Relaxed structures: Pt7NiGe4Si4

Biaxial strain was applied to Pt7NiGe4Si4 in the (001) plane. Positive strain is tensile. Indices refer to the conventional cell of the ordered crystal (Pm). The atoms and the rest of the lattice relaxed, so that the only stress is the imposed one.

Pt7NiGe4Si4 (Pm), +0.5% biaxial strain in the (001) plane, relaxed in PBE (VASP):
{"group": "Pm", "cell": {"a": 5.711, "b": 3.659, "c": 12.133, "beta": 90.02}, "sites": [["Ge", "1a", 0.1828, 0, 0.6993], ["Ge", "1a", 0.6841, 0, 0.0496], ["Ge", "1b", 0.316, 0.5, 0.9599], ["Ge", "1b", 0.8149, 0.5, 0.7899], ["Ni", "1a", 0.9908, 0, 0.3985], ["Pt", "1a", 0.4933, 0, 0.3523], ["Pt", "1a", 0.4994, 0, 0.8425], ["Pt", "1a", 0.9994, 0, 0.9072], ["Pt", "1b", 0.0111, 0.5, 0.1091], ["Pt", "1b", 0.5035, 0.5, 0.1667], ["Pt", "1b", 0.5072, 0.5, 0.6405], ["Pt", "1b", 0.9951, 0.5, 0.5773], ["Si", "1a", 0.1698, 0, 0.2212], ["Si", "1a", 0.6908, 0, 0.533], ["Si", "1b", 0.315, 0.5, 0.4528], ["Si", "1b", 0.8268, 0.5, 0.3005]]}

Pt7NiGe4Si4 (Pm), +1% biaxial strain in the (001) plane, relaxed in PBE (VASP):
{"group": "Pm", "cell": {"a": 5.74, "b": 3.677, "c": 12.07, "beta": 90.01}, "sites": [["Ge", "1a", 0.1832, 0, 0.6988], ["Ge", "1a", 0.6845, 0, 0.0499], ["Ge", "1b", 0.3163, 0.5, 0.9593], ["Ge", "1b", 0.8152, 0.5, 0.7905], ["Ni", "1a", 0.9888, 0, 0.3984], ["Pt", "1a", 0.4917, 0, 0.3523], ["Pt", "1a", 0.4997, 0, 0.8425], ["Pt", "1a", 0.9997, 0, 0.907], ["Pt", "1b", 0.0119, 0.5, 0.109], ["Pt", "1b", 0.5041, 0.5, 0.1664], ["Pt", "1b", 0.508, 0.5, 0.6408], ["Pt", "1b", 0.9953, 0.5, 0.5772], ["Si", "1a", 0.169, 0, 0.2209], ["Si", "1a", 0.6906, 0, 0.5335], ["Si", "1b", 0.3158, 0.5, 0.4529], ["Si", "1b", 0.8263, 0.5, 0.3007]]}

Pt7NiGe4Si4 (Pm), +1.5% biaxial strain in the (001) plane, relaxed in PBE (VASP):
{"group": "Pm", "cell": {"a": 5.768, "b": 3.696, "c": 12.008, "beta": 90.01}, "sites": [["Ge", "1a", 0.1836, 0, 0.6983], ["Ge", "1a", 0.6849, 0, 0.0502], ["Ge", "1b", 0.3168, 0.5, 0.9588], ["Ge", "1b", 0.8156, 0.5, 0.7911], ["Ni", "1a", 0.9865, 0, 0.3984], ["Pt", "1a", 0.0001, 0, 0.9069], ["Pt", "1a", 0.4901, 0, 0.3523], ["Pt", "1a", 0.4999, 0, 0.8426], ["Pt", "1b", 0.0129, 0.5, 0.1088], ["Pt", "1b", 0.5048, 0.5, 0.1662], ["Pt", "1b", 0.5088, 0.5, 0.6411], ["Pt", "1b", 0.9955, 0.5, 0.577], ["Si", "1a", 0.1681, 0, 0.2206], ["Si", "1a", 0.6903, 0, 0.534], ["Si", "1b", 0.3165, 0.5, 0.4529], ["Si", "1b", 0.8258, 0.5, 0.3009]]}

Pt7NiGe4Si4 (Pm), +1.5% biaxial strain in the (001) plane, other dimensions held, relaxed in PBE (VASP):
{"group": "Pm", "cell": {"a": 5.768, "b": 3.696, "c": 12.197, "beta": 90.03}, "sites": [["Ge", "1a", 0.1841, 0, 0.6987], ["Ge", "1a", 0.6853, 0, 0.0502], ["Ge", "1b", 0.3138, 0.5, 0.9592], ["Ge", "1b", 0.8126, 0.5, 0.7909], ["Ni", "1a", 0.9866, 0, 0.3975], ["Pt", "1a", 0.4898, 0, 0.3529], ["Pt", "1a", 0.4967, 0, 0.8428], ["Pt", "1a", 0.9967, 0, 0.9069], ["Pt", "1b", 0.0146, 0.5, 0.1099], ["Pt", "1b", 0.5062, 0.5, 0.1667], ["Pt", "1b", 0.5108, 0.5, 0.6398], ["Pt", "1b", 0.9975, 0.5, 0.5769], ["Si", "1a", 0.1705, 0, 0.2211], ["Si", "1a", 0.6924, 0, 0.533], ["Si", "1b", 0.3169, 0.5, 0.4535], ["Si", "1b", 0.8254, 0.5, 0.3]]}
